Relaxed structures: IrAl3

In IrAl3, a fraction x of the Ir atoms was replaced by Rh. Every composition used one cell of 16 atoms with 4 of these sites, and the atoms and the lattice relaxed.

IrAl3 (Cmcm), relaxed in r2SCAN (VASP):
{"group": "Cmcm", "cell": {"a": 4.269, "b": 7.395, "c": 7.738}, "sites": [["Al", "4c", 0, 0, 0.25], ["Al", "8f", 0, 0.3334, 0.0799], ["Ir", "4c", 0, 0.3333, 0.75]]}

IrAl3 (Cmcm), relaxed in PBEsol (VASP):
{"group": "Cmcm", "cell": {"a": 4.268, "b": 7.397, "c": 7.734}, "sites": [["Al", "4c", 0, 0.0001, 0.25], ["Al", "8f", 0, 0.3334, 0.0793], ["Ir", "4c", 0, 0.3332, 0.75]]}

IrAl3 (Cmcm), relaxed in SOGGA11 (VASP):
{"group": "Cmcm", "cell": {"a": 4.302, "b": 7.452, "c": 7.801}, "sites": [["Al", "4c", 0, 0.0002, 0.25], ["Al", "8f", 0, 0.3334, 0.0788], ["Ir", "4c", 0, 0.3332, 0.75]]}

Ir3RhAl12 (Imm2), relaxed in PBEsol (VASP):
{"group": "Imm2", "cell": {"a": 4.262, "b": 15.468, "c": 7.392}, "sites": [["Al", "2a", 0, 0, 0.9977], ["Al", "2b", 0, 0.5, 0.0019], ["Al", "4d", 0, 0.0857, 0.6658], ["Al", "4d", 0, 0.1651, 0.3329], ["Al", "4d", 0, 0.2503, 0.0002], ["Al", "4d", 0, 0.3363, 0.3341], ["Al", "4d", 0, 0.4149, 0.6672], ["Ir", "2a", 0, 0, 0.3328], ["Ir", "4d", 0, 0.2504, 0.667], ["Rh", "2b", 0, 0.5, 0.3332]]}

Ir3RhAl12 (Imm2), relaxed in SOGGA11 (VASP):
{"group": "Imm2", "cell": {"a": 4.298, "b": 15.607, "c": 7.443}, "sites": [["Al", "2a", 0, 0, 0.0023], ["Al", "2b", 0, 0.5, 0.9977], ["Al", "4d", 0, 0.086, 0.3339], ["Al", "4d", 0, 0.1648, 0.6674], ["Al", "4d", 0, 0.2503, 0.9999], ["Al", "4d", 0, 0.3364, 0.6661], ["Al", "4d", 0, 0.4148, 0.3327], ["Ir", "2a", 0, 0, 0.6668], ["Ir", "4d", 0, 0.2505, 0.3334], ["Rh", "2b", 0, 0.5, 0.6664]]}

IrRhAl6 (C2/m), relaxed in PBEsol (VASP):
{"group": "C2/m", "cell": {"a": 17.138, "b": 4.257, "c": 7.384, "beta": 115.52}, "sites": [["Al", "4i", 0.039, 0.5, 0.2055], ["Al", "4i", 0.0398, 0, 0.7062], ["Al", "4i", 0.1246, 0.5, 0.6265], ["Al", "4i", 0.1255, 0, 0.1232], ["Al", "4i", 0.2096, 0.5, 0.3776], ["Al", "4i", 0.2116, 0, 0.8767], ["Ir", "4i", 0.1254, 0, 0.458], ["Rh", "4i", 0.1246, 0.5, 0.9578]]}

IrRhAl6 (C2/m), relaxed in SOGGA11 (VASP):
{"group": "C2/m", "cell": {"a": 17.292, "b": 4.292, "c": 7.435, "beta": 115.46}, "sites": [["Al", "4i", 0.039, 0.5, 0.2055], ["Al", "4i", 0.0395, 0, 0.7062], ["Al", "4i", 0.1246, 0.5, 0.627], ["Al", "4i", 0.1254, 0, 0.123], ["Al", "4i", 0.2098, 0.5, 0.378], ["Al", "4i", 0.2118, 0, 0.8771], ["Ir", "4i", 0.1255, 0, 0.4587], ["Rh", "4i", 0.1245, 0.5, 0.9581]]}

IrRh3Al12 (Imm2), relaxed in PBEsol (VASP):
{"group": "Imm2", "cell": {"a": 4.254, "b": 15.462, "c": 7.374}, "sites": [["Al", "2a", 0, 0, 0.0021], ["Al", "2b", 0, 0.5, 0.9977], ["Al", "4d", 0, 0.0855, 0.6673], ["Al", "4d", 0, 0.1637, 0.3342], ["Al", "4d", 0, 0.2494, 0.0001], ["Al", "4d", 0, 0.3349, 0.3327], ["Al", "4d", 0, 0.4139, 0.6658], ["Ir", "2b", 0, 0.5, 0.3328], ["Rh", "2a", 0, 0, 0.3335], ["Rh", "4d", 0, 0.2496, 0.6668]]}

IrRh3Al12 (Imm2), relaxed in SOGGA11 (VASP):
{"group": "Imm2", "cell": {"a": 4.287, "b": 15.617, "c": 7.432}, "sites": [["Al", "2a", 0, 0, 0.0022], ["Al", "2b", 0, 0.5, 0.9974], ["Al", "4d", 0, 0.0856, 0.6672], ["Al", "4d", 0, 0.1636, 0.3342], ["Al", "4d", 0, 0.2495, 0.0002], ["Al", "4d", 0, 0.3352, 0.3327], ["Al", "4d", 0, 0.4137, 0.6659], ["Ir", "2b", 0, 0.5, 0.3327], ["Rh", "2a", 0, 0, 0.3333], ["Rh", "4d", 0, 0.2495, 0.6669]]}

RhAl3 (Cmcm), relaxed in r2SCAN (VASP):
{"group": "Cmcm", "cell": {"a": 4.253, "b": 7.366, "c": 7.74}, "sites": [["Al", "4c", 0, 0, 0.75], ["Al", "8f", 0, 0.3334, 0.079], ["Rh", "4c", 0, 0.3334, 0.75]]}

RhAl3 (Cmcm), relaxed in PBEsol (VASP):
{"group": "Cmcm", "cell": {"a": 4.253, "b": 7.364, "c": 7.727}, "sites": [["Al", "4c", 0, 0.0001, 0.75], ["Al", "8f", 0, 0.3334, 0.0784], ["Rh", "4c", 0, 0.3334, 0.75]]}

RhAl3 (Cmcm), relaxed in SOGGA11 (VASP):
{"group": "Cmcm", "cell": {"a": 4.282, "b": 7.426, "c": 7.809}, "sites": [["Al", "4c", 0, 0.0004, 0.25], ["Al", "8f", 0, 0.3335, 0.0781], ["Rh", "4c", 0, 0.3329, 0.75]]}
